Relaxed structures: SiO2

In SiO2, every Si atom was replaced by Ge or Sn. Each began in the structure of SiO2, and the atoms and the lattice relaxed within its symmetry.

SiO2 (Fddd), relaxed in PBEsol (GPAW):
{"group": "Fddd", "origin": 2, "cell": {"a": 4.754, "b": 9.536, "c": 14.854}, "sites": [["O", "16d", 0, 0, 0.5], ["O", "16f", 0.125, 0.31, 0.125], ["Si", "16g", 0.125, 0.125, 0.438]]}

GeO2 (Fddd), unstable to distortion according to a learned potential, relaxed in PBEsol (GPAW) (doubtful):
{"group": "Fddd", "origin": 2, "cell": {"a": 5.051, "b": 10.272, "c": 15.646}, "sites": [["Ge", "16g", 0.125, 0.125, 0.4369], ["O", "16d", 0, 0, 0.5], ["O", "16f", 0.125, 0.3003, 0.125]]}

SnO2 (Fddd), unstable to distortion according to a learned potential, relaxed in PBEsol (GPAW):
{"group": "Fddd", "origin": 2, "cell": {"a": 5.644, "b": 11.297, "c": 17.109}, "sites": [["O", "16d", 0, 0, 0.5], ["O", "16f", 0.125, 0.3028, 0.125], ["Sn", "16g", 0.125, 0.125, 0.4369]]}
